Crystal record: CeBC (I4mm)

CeBC was derived from LaC2 (I4/mmm) by replacing 50% of the C by B in an ordered pattern, then replacing La by Ce.

We optimised the atoms and lattice with plane-wave PBEsol in VASP, keeping the symmetry. For comparison we relaxed it with the machine-learned potential PET-OMat-S and LDA (GPAW).

Computing times, on virtual CPUs of a shared Intel Xeon (Granite Rapids) server
Method | k-points | One run
PBEsol (VASP) | 13×13×13 | not given
LDA (GPAW) | 13×13×13 | 2.6 min on 2 CPUs
PET-OMat-S | n/a | under 1 s on 1 CPU
One run is the wall time to compute the 3-atom cell from scratch, at fixed geometry with those k-points, plus any analysis of its bands, orbitals and charges, which differs between methods.

A machine-learned potential finds that this structure, once disturbed, distorts and gains at least 356 meV per atom. The formation energy's elemental references include diamond-cubic C. PBEsol: Without U the 4f levels lie too near the Fermi level. The Fermi velocity is from interpolated bands, which at times puts it 10 to 20% too low. The density of states is a broadened average over interpolated bands, and can be 20% or more from the value at the Fermi level itself.

Method | Formation energy (eV/atom) | Volume per atom (Å³) | Density of states at E_F (states/eV per atom) | Mean Fermi velocity (10⁵ m/s)
PBEsol | 0.148 | 15.19 | 1.05 | 2.1
PET-OMat-S | 0.049 | 15.87 | n/a | n/a
LDA | n/a | 14.99 | 0.96 | 2.3

It has no band gap in PBEsol, and the states at the Fermi level are mainly Ce f.

At 0 K, PET-OMat-S finds almost no stiffness against one strain. In PBEsol it is unstable against its elements.

The crystal is tetragonal (I4mm). Its primitive cell in extended XYZ format, in Å:
3
Lattice="1.8796 -1.8796 -3.2236 -1.8796 1.8796 -3.2236 1.8796 1.8796 3.2236" pbc="T T T"
B 0 0 -3.913
C 0 0 -2.492
Ce 0 0 -0.042